Relaxed structures: Hf2PtNi

In Hf2PtNi, every Hf atom was replaced by Ti, Zr or Nb. Each began in the structure of Hf2PtNi, and the atoms and the lattice relaxed within its symmetry.

Hf2PtNi (P21/m), relaxed in PBEsol (VASP):
{"group": "P2_1/m", "cell": {"a": 5.256, "b": 4.142, "c": 6.571, "beta": 108.11}, "sites": [["Hf", "2e", 0.2087, 0.75, 0.4327], ["Hf", "2e", 0.2229, 0.75, 0.9275], ["Ni", "2e", 0.3215, 0.25, 0.7012], ["Pt", "2e", 0.3272, 0.25, 0.2109]]}

Ti2PtNi (P21/m), relaxed in PBEsol (VASP):
{"group": "P2_1/m", "cell": {"a": 4.746, "b": 4.429, "c": 5.371, "beta": 94.12}, "sites": [["Ni", "2e", 0.3249, 0.25, 0.7413], ["Pt", "2e", 0.3184, 0.25, 0.2438], ["Ti", "2e", 0.1942, 0.75, 0.4722], ["Ti", "2e", 0.2018, 0.75, 0.9722]]}

Zr2PtNi (P21/m), relaxed in r2SCAN (VASP):
{"group": "P2_1/m", "cell": {"a": 5.395, "b": 4.165, "c": 6.727, "beta": 108.45}, "sites": [["Ni", "2e", 0.3203, 0.25, 0.7022], ["Pt", "2e", 0.3285, 0.25, 0.2093], ["Zr", "2e", 0.2145, 0.75, 0.4331], ["Zr", "2e", 0.2233, 0.75, 0.9262]]}

Zr2PtNi (P21/m), relaxed in PBEsol (VASP):
{"group": "P2_1/m", "cell": {"a": 5.333, "b": 4.146, "c": 6.678, "beta": 108.45}, "sites": [["Ni", "2e", 0.3227, 0.25, 0.7019], ["Pt", "2e", 0.3288, 0.25, 0.2101], ["Zr", "2e", 0.2124, 0.75, 0.4326], ["Zr", "2e", 0.2231, 0.75, 0.9268]]}

Nb2PtNi (P21/m), relaxed in PBEsol (VASP):
{"group": "P2_1/m", "cell": {"a": 4.917, "b": 4.489, "c": 5.415, "beta": 93.13}, "sites": [["Nb", "2e", 0.1746, 0.75, 0.4697], ["Nb", "2e", 0.1835, 0.75, 0.9714], ["Ni", "2e", 0.3325, 0.25, 0.7526], ["Pt", "2e", 0.3381, 0.25, 0.2532]]}

Nb2PtNi (P21/m), held on the lattice of Hf2PtNi, relaxed in r2SCAN (VASP):
{"group": "P2_1/m", "cell": {"a": 5.305, "b": 4.157, "c": 6.594, "beta": 108.02}, "sites": [["Nb", "2e", 0.1767, 0.75, 0.424], ["Nb", "2e", 0.238, 0.75, 0.9274], ["Ni", "2e", 0.3407, 0.25, 0.6818], ["Pt", "2e", 0.3398, 0.25, 0.2317]]}

Nb2PtNi (P21/m), held on the lattice of Hf2PtNi, relaxed in PBEsol (VASP):
{"group": "P2_1/m", "cell": {"a": 5.257, "b": 4.142, "c": 6.571, "beta": 108.13}, "sites": [["Nb", "2e", 0.1712, 0.75, 0.4214], ["Nb", "2e", 0.2376, 0.75, 0.9301], ["Ni", "2e", 0.3441, 0.25, 0.6806], ["Pt", "2e", 0.3426, 0.25, 0.2351]]}
